Relaxed structures: SrCrNiP2

One point defect at a time was put into SrCrNiP2: Cr vacancy; Sr vacancy; C interstitial. The perfect cell has 25 atoms. Its lattice was held, and the atoms relaxed.

A neutral Cr vacancy in SrCrNiP2 (I-4m2), 25-atom cell, spin-polarized, relaxed in PBEsol:
{"group": "I-4", "cell": {"a": 8.478, "c": 11.582}, "sites": [["Cr", "8g", 0.101, 0.2999, 0.9971], ["Ni", "2a", 0, 0, 0], ["Ni", "8g", 0.1013, 0.3031, 0.5009], ["P", "4f", 0, 0.5, 0.103], ["P", "8g", 0.0996, 0.8024, 0.5939], ["P", "8g", 0.1009, 0.8024, 0.8945], ["Sr", "2d", 0, 0.5, 0.75], ["Sr", "8g", 0.0982, 0.8035, 0.2567]]}

A neutral Cr vacancy in SrCrNiP2 (I-4m2), 25-atom cell, spin-polarized, relaxed in r2SCAN (doubtful):
{"group": "I-4", "cell": {"a": 8.521, "c": 11.862}, "sites": [["Cr", "8g", 0.1019, 0.2996, 0.9969], ["Ni", "2a", 0, 0, 0], ["Ni", "8g", 0.1006, 0.3026, 0.5012], ["P", "4f", 0, 0.5, 0.1023], ["P", "8g", 0.1003, 0.8021, 0.5958], ["P", "8g", 0.1007, 0.8012, 0.8947], ["Sr", "2d", 0, 0.5, 0.75], ["Sr", "8g", 0.0973, 0.8031, 0.2572]]}

A neutral Sr vacancy in SrCrNiP2 (I-4m2), 25-atom cell, spin-polarized, relaxed in PBEsol:
{"group": "I-4", "cell": {"a": 8.478, "c": 11.582}, "sites": [["Cr", "2d", 0, 0.5, 0.75], ["Cr", "8g", 0.0984, 0.8017, 0.2487], ["Ni", "2c", 0, 0.5, 0.25], ["Ni", "8g", 0.1002, 0.7995, 0.7481], ["P", "4e", 0, 0, 0.3552], ["P", "8g", 0.0987, 0.3004, 0.8537], ["P", "8g", 0.1021, 0.3006, 0.1471], ["Sr", "8g", 0.1144, 0.3057, 0.4998]]}

A neutral Sr vacancy in SrCrNiP2 (I-4m2), 25-atom cell, spin-polarized, relaxed in r2SCAN (doubtful):
{"group": "I-4", "cell": {"a": 8.521, "c": 11.862}, "sites": [["Cr", "2a", 0, 0, 0], ["Cr", "8g", 0.0984, 0.3019, 0.4984], ["Ni", "2b", 0, 0, 0.5], ["Ni", "8g", 0.1, 0.2998, 0.9987], ["P", "4f", 0, 0.5, 0.6071], ["P", "8g", 0.0987, 0.8021, 0.1043], ["P", "8g", 0.1025, 0.8014, 0.3963], ["Sr", "8g", 0.1167, 0.8065, 0.7497]]}

A neutral C interstitial in SrCrNiP2 (I-4m2), 25-atom cell, relaxed in PBEsol:
{"group": "I-4", "cell": {"a": 8.478, "c": 11.582}, "sites": [["C", "2a", 0, 0, 0], ["Cr", "2c", 0, 0.5, 0.25], ["Cr", "8g", 0.1, 0.7994, 0.7474], ["Ni", "2d", 0, 0.5, 0.75], ["Ni", "8g", 0.099, 0.8006, 0.2511], ["P", "4e", 0, 0, 0.1483], ["P", "8g", 0.1009, 0.3014, 0.353], ["P", "8g", 0.1027, 0.301, 0.6479], ["Sr", "2b", 0, 0, 0.5], ["Sr", "8g", 0.1003, 0.3018, 0.0003]]}

A neutral C interstitial in SrCrNiP2 (I-4m2), 25-atom cell, relaxed in r2SCAN:
{"group": "I-4", "cell": {"a": 8.521, "c": 11.862}, "sites": [["C", "2a", 0, 0, 0], ["Cr", "2c", 0, 0.5, 0.25], ["Cr", "8g", 0.0997, 0.8007, 0.7496], ["Ni", "2d", 0, 0.5, 0.75], ["Ni", "8g", 0.0988, 0.8014, 0.2482], ["P", "4e", 0, 0, 0.1456], ["P", "8g", 0.0997, 0.3003, 0.3498], ["P", "8g", 0.1021, 0.2994, 0.6517], ["Sr", "2b", 0, 0, 0.5], ["Sr", "8g", 0.1007, 0.303, 0.0002]]}
